Relaxed structures: Ta2FeCoNi4

In Ta2FeCoNi4, every Ni atom was replaced by Cu, Pd or Pt. Each began in the structure of Ta2FeCoNi4, and the atoms and the lattice relaxed within its symmetry.

Ta2FeCoCu4 (Cmmm), relaxed in PBEsol:
{"group": "Cmmm", "cell": {"a": 4.979, "b": 8.02, "c": 4.98}, "sites": [["Co", "2d", 0, 0, 0.5], ["Cu", "8m", 0.25, 0.25, 0.2496], ["Fe", "2b", 0, 0.5, 0], ["Ta", "2a", 0, 0, 0], ["Ta", "2c", 0, 0.5, 0.5]]}

Ta2FeCoCu4 (Cmmm), relaxed in HSE06:
{"group": "Cmmm", "cell": {"a": 4.981, "b": 8.187, "c": 4.954}, "sites": [["Co", "2d", 0, 0, 0.5], ["Cu", "8m", 0.25, 0.25, 0.2497], ["Fe", "2b", 0, 0.5, 0], ["Ta", "2a", 0, 0, 0], ["Ta", "2c", 0, 0.5, 0.5]]}

Ta2FeCoPd4 (Cmmm), spin-polarized, relaxed in PBEsol:
{"group": "Cmmm", "cell": {"a": 5.34, "b": 7.906, "c": 5.343}, "sites": [["Co", "2d", 0, 0, 0.5], ["Fe", "2b", 0, 0.5, 0], ["Pd", "8m", 0.25, 0.25, 0.2504], ["Ta", "2a", 0, 0, 0], ["Ta", "2c", 0, 0.5, 0.5]]}

Ta2FeCoPd4 (Cmmm), spin-polarized, relaxed in HSE06:
{"group": "Cmmm", "cell": {"a": 5.475, "b": 7.858, "c": 5.489}, "sites": [["Co", "2d", 0, 0, 0.5], ["Fe", "2b", 0, 0.5, 0], ["Pd", "8m", 0.25, 0.25, 0.2515], ["Ta", "2a", 0, 0, 0], ["Ta", "2c", 0, 0.5, 0.5]]}

Ta2FeCoPt4 (Cmmm), spin-polarized, relaxed in PBEsol:
{"group": "Cmmm", "cell": {"a": 5.397, "b": 7.884, "c": 5.403}, "sites": [["Co", "2d", 0, 0, 0.5], ["Fe", "2b", 0, 0.5, 0], ["Pt", "8m", 0.25, 0.25, 0.2505], ["Ta", "2a", 0, 0, 0], ["Ta", "2c", 0, 0.5, 0.5]]}

Ta2FeCoPt4 (Cmmm), spin-polarized, relaxed in HSE06:
{"group": "Cmmm", "cell": {"a": 5.475, "b": 7.9, "c": 5.485}, "sites": [["Co", "2d", 0, 0, 0.5], ["Fe", "2b", 0, 0.5, 0], ["Pt", "8m", 0.25, 0.25, 0.2515], ["Ta", "2a", 0, 0, 0], ["Ta", "2c", 0, 0.5, 0.5]]}

Ta2FeCoPt4 (Cmmm), held on the lattice of Ta2FeCoNi4, spin-polarized, relaxed in r2SCAN:
{"group": "Cmmm", "cell": {"a": 5.081, "b": 7.54, "c": 5.088}, "sites": [["Co", "2d", 0, 0, 0.5], ["Fe", "2b", 0, 0.5, 0], ["Pt", "8m", 0.25, 0.25, 0.2505], ["Ta", "2a", 0, 0, 0], ["Ta", "2c", 0, 0.5, 0.5]]}

Ta2FeCoPt4 (Cmmm), held on the lattice of Ta2FeCoNi4, spin-polarized, relaxed in PBEsol:
{"group": "Cmmm", "cell": {"a": 5.043, "b": 7.49, "c": 5.041}, "sites": [["Co", "2d", 0, 0, 0.5], ["Fe", "2b", 0, 0.5, 0], ["Pt", "8m", 0.25, 0.25, 0.25], ["Ta", "2a", 0, 0, 0], ["Ta", "2c", 0, 0.5, 0.5]]}

Ta2FeCoPt4 (Cmmm), held on the lattice of Ta2FeCoNi4, spin-polarized, relaxed in HSE06 (doubtful: it relaxed to a cell whose proportions differ from the given one's by over 8%):
{"group": "Cmmm", "cell": {"a": 5.3, "b": 7.249, "c": 5.311}, "sites": [["Co", "2d", 0, 0, 0.5], ["Fe", "2b", 0, 0.5, 0], ["Pt", "8m", 0.25, 0.25, 0.2514], ["Ta", "2a", 0, 0, 0], ["Ta", "2c", 0, 0.5, 0.5]]}
